Relaxed structures: Sr2CuF6

In Sr2CuF6, every Cu atom was replaced by Cr, Mn, Ni or Cd. Each began in the structure of Sr2CuF6, and the atoms and the lattice relaxed within its symmetry.

Sr2CuF6 (Cmce), spin-polarized, relaxed in PBEsol (GPAW):
{"group": "Cmce", "cell": {"a": 16.35, "b": 5.712, "c": 5.708}, "sites": [["Cu", "4a", 0, 0, 0], ["F", "8e", 0.25, 0.2432, 0.25], ["F", "16g", 0.0813, 0.1679, 0.8316], ["Sr", "8d", 0.162, 0, 0.5]]}

Sr2MnF6 (Cmce), held on the lattice of Sr2CuF6, spin-polarized, relaxed in PBEsol (GPAW):
{"group": "Cmce", "cell": {"a": 16.35, "b": 5.712, "c": 5.708}, "sites": [["F", "8e", 0.25, 0.2448, 0.25], ["F", "16g", 0.0805, 0.1947, 0.8049], ["Mn", "4a", 0, 0, 0], ["Sr", "8d", 0.1636, 0, 0.5]]}
